Relaxed structures: PtAu2Zn

In PtAu2Zn, one Zn atom in 8 was replaced by Al or Ni. All runs used one cell of 32 atoms, in which the atoms and the lattice relaxed.

PtAu2Zn (P4mm), relaxed in r2SCAN+rVV10:
{"group": "P4mm", "cell": {"a": 2.877, "c": 7.567}, "sites": [["Au", "1a", 0, 0, 0.4548], ["Au", "1b", 0.5, 0.5, 0.7328], ["Pt", "1a", 0, 0, 0.0002], ["Zn", "1b", 0.5, 0.5, 0.2132]]}

PtAu2Zn (P4mm), relaxed in HSEsol:
{"group": "P4mm", "cell": {"a": 2.886, "c": 7.429}, "sites": [["Au", "1a", 0, 0, 0.4563], ["Au", "1b", 0.5, 0.5, 0.7325], ["Pt", "1a", 0, 0, 0.9997], ["Zn", "1b", 0.5, 0.5, 0.2124]]}

Al substituting for Zn in PtAu2Zn (P4mm), 1 in 8, relaxed in r2SCAN:
{"group": "I4mm", "cell": {"a": 8.156, "c": 15.319}, "sites": [["Al", "2a", 0, 0, 0.6012], ["Au", "2a", 0, 0, 0.3673], ["Au", "2a", 0, 0, 0.8666], ["Au", "4b", 0, 0.5, 0.366], ["Au", "8c", 0.2499, 0.2499, 0.3669], ["Au", "8d", 0, 0.2478, 0.7257], ["Au", "8d", 0, 0.2504, 0.2282], ["Pt", "8d", 0, 0.249, 0.5025], ["Pt", "8d", 0, 0.2511, 0.9994], ["Zn", "2a", 0, 0, 0.1054], ["Zn", "4b", 0, 0.5, 0.1069], ["Zn", "8c", 0.2464, 0.2464, 0.1067]]}

Al substituting for Zn in PtAu2Zn (P4mm), 1 in 8, relaxed in PBEsol:
{"group": "I4mm", "cell": {"a": 8.098, "c": 15.187}, "sites": [["Al", "2a", 0, 0, 0.6024], ["Au", "2a", 0, 0, 0.3671], ["Au", "2a", 0, 0, 0.866], ["Au", "4b", 0, 0.5, 0.3657], ["Au", "8c", 0.2498, 0.2498, 0.3664], ["Au", "8d", 0, 0.2482, 0.7266], ["Au", "8d", 0, 0.2502, 0.2288], ["Pt", "8d", 0, 0.2493, 0.5012], ["Pt", "8d", 0, 0.2509, 0.9984], ["Zn", "2a", 0, 0, 0.1063], ["Zn", "4b", 0, 0.5, 0.1076], ["Zn", "8c", 0.2465, 0.2465, 0.1074]]}

Al substituting for Zn in PtAu2Zn (P4mm), 1 in 8, relaxed in r2SCAN+rVV10:
{"group": "I4mm", "cell": {"a": 8.121, "c": 15.218}, "sites": [["Al", "2a", 0, 0, 0.6019], ["Au", "2a", 0, 0, 0.367], ["Au", "2a", 0, 0, 0.8664], ["Au", "4b", 0, 0.5, 0.3658], ["Au", "8c", 0.2498, 0.2498, 0.3666], ["Au", "8d", 0, 0.248, 0.726], ["Au", "8d", 0, 0.2503, 0.2282], ["Pt", "8d", 0, 0.2491, 0.502], ["Pt", "8d", 0, 0.2511, 0.9992], ["Zn", "2a", 0, 0, 0.1059], ["Zn", "4b", 0, 0.5, 0.1073], ["Zn", "8c", 0.2466, 0.2466, 0.1071]]}

Al substituting for Zn in PtAu2Zn (P4mm), 1 in 8, relaxed in HSE06:
{"group": "I4mm", "cell": {"a": 8.178, "c": 15.317}, "sites": [["Al", "2a", 0, 0, 0.599], ["Au", "2a", 0, 0, 0.3675], ["Au", "2a", 0, 0, 0.8667], ["Au", "4b", 0, 0.5, 0.3663], ["Au", "8c", 0.25, 0.25, 0.867], ["Au", "8d", 0, 0.2474, 0.7267], ["Au", "8d", 0, 0.2504, 0.2296], ["Pt", "8d", 0, 0.2488, 0.5019], ["Pt", "8d", 0, 0.2511, 0.9989], ["Zn", "2a", 0, 0, 0.1047], ["Zn", "4b", 0, 0.5, 0.1063], ["Zn", "8c", 0.2464, 0.2464, 0.1061]]}

Al substituting for Zn in PtAu2Zn (P4mm), 1 in 8, relaxed in HSEsol:
{"group": "I4mm", "cell": {"a": 8.098, "c": 15.131}, "sites": [["Al", "2a", 0, 0, 0.6003], ["Au", "2a", 0, 0, 0.3672], ["Au", "2a", 0, 0, 0.8663], ["Au", "4b", 0, 0.5, 0.3659], ["Au", "8c", 0.2499, 0.2499, 0.3666], ["Au", "8d", 0, 0.2478, 0.7269], ["Au", "8d", 0, 0.2502, 0.2293], ["Pt", "8d", 0, 0.2491, 0.5015], ["Pt", "8d", 0, 0.2511, 0.9987], ["Zn", "2a", 0, 0, 0.1053], ["Zn", "4b", 0, 0.5, 0.1069], ["Zn", "8c", 0.2466, 0.2466, 0.1067]]}

Ni substituting for Zn in PtAu2Zn (P4mm), 1 in 8, relaxed in r2SCAN:
{"group": "I4mm", "cell": {"a": 8.175, "c": 15.133}, "sites": [["Au", "2a", 0, 0, 0.363], ["Au", "2a", 0, 0, 0.8691], ["Au", "4b", 0, 0.5, 0.3668], ["Au", "8c", 0.2487, 0.2487, 0.8667], ["Au", "8d", 0, 0.2491, 0.7274], ["Au", "8d", 0, 0.2509, 0.2257], ["Ni", "2a", 0, 0, 0.6096], ["Pt", "8d", 0, 0.2471, 0.4986], ["Pt", "8d", 0, 0.2507, 0.0028], ["Zn", "2a", 0, 0, 0.1071], ["Zn", "4b", 0, 0.5, 0.1057], ["Zn", "8c", 0.2432, 0.2432, 0.6062]]}

Ni substituting for Zn in PtAu2Zn (P4mm), 1 in 8, relaxed in PBEsol:
{"group": "I4mm", "cell": {"a": 8.082, "c": 15.132}, "sites": [["Au", "2a", 0, 0, 0.363], ["Au", "2a", 0, 0, 0.8684], ["Au", "4b", 0, 0.5, 0.3664], ["Au", "8c", 0.249, 0.249, 0.8664], ["Au", "8d", 0, 0.2491, 0.7283], ["Au", "8d", 0, 0.2507, 0.2266], ["Ni", "2a", 0, 0, 0.6093], ["Pt", "8d", 0, 0.2474, 0.4976], ["Pt", "8d", 0, 0.2507, 0.0014], ["Zn", "2a", 0, 0, 0.1077], ["Zn", "4b", 0, 0.5, 0.1066], ["Zn", "8c", 0.2433, 0.2433, 0.6071]]}

Ni substituting for Zn in PtAu2Zn (P4mm), 1 in 8, relaxed in r2SCAN+rVV10:
{"group": "I4mm", "cell": {"a": 8.129, "c": 15.069}, "sites": [["Au", "2a", 0, 0, 0.363], ["Au", "2a", 0, 0, 0.8685], ["Au", "4b", 0, 0.5, 0.3665], ["Au", "8c", 0.2488, 0.2488, 0.8664], ["Au", "8d", 0, 0.2492, 0.7275], ["Au", "8d", 0, 0.2507, 0.2259], ["Ni", "2a", 0, 0, 0.6097], ["Pt", "8d", 0, 0.2473, 0.4985], ["Pt", "8d", 0, 0.2507, 0.0024], ["Zn", "2a", 0, 0, 0.1074], ["Zn", "4b", 0, 0.5, 0.1062], ["Zn", "8c", 0.2435, 0.2435, 0.6067]]}

Ni substituting for Zn in PtAu2Zn (P4mm), 1 in 8, relaxed in HSE06:
{"group": "I4mm", "cell": {"a": 8.216, "c": 15.051}, "sites": [["Au", "2a", 0, 0, 0.3634], ["Au", "2a", 0, 0, 0.8688], ["Au", "4b", 0, 0.5, 0.3668], ["Au", "8c", 0.2487, 0.2487, 0.8668], ["Au", "8d", 0, 0.249, 0.7284], ["Au", "8d", 0, 0.2509, 0.2269], ["Ni", "2a", 0, 0, 0.6104], ["Pt", "8d", 0, 0.2469, 0.4981], ["Pt", "8d", 0, 0.2505, 0.0022], ["Zn", "2a", 0, 0, 0.1066], ["Zn", "4b", 0, 0.5, 0.1048], ["Zn", "8c", 0.243, 0.243, 0.6055]]}

Ni substituting for Zn in PtAu2Zn (P4mm), 1 in 8, relaxed in HSEsol:
{"group": "I4mm", "cell": {"a": 8.13, "c": 14.886}, "sites": [["Au", "2a", 0, 0, 0.3633], ["Au", "2a", 0, 0, 0.8682], ["Au", "4b", 0, 0.5, 0.3666], ["Au", "8c", 0.2488, 0.2488, 0.8665], ["Au", "8d", 0, 0.2491, 0.7282], ["Au", "8d", 0, 0.2508, 0.2268], ["Ni", "2a", 0, 0, 0.6105], ["Pt", "8d", 0, 0.247, 0.4981], ["Pt", "8d", 0, 0.2504, 0.002], ["Zn", "2a", 0, 0, 0.1071], ["Zn", "4b", 0, 0.5, 0.1054], ["Zn", "8c", 0.2433, 0.2433, 0.6061]]}
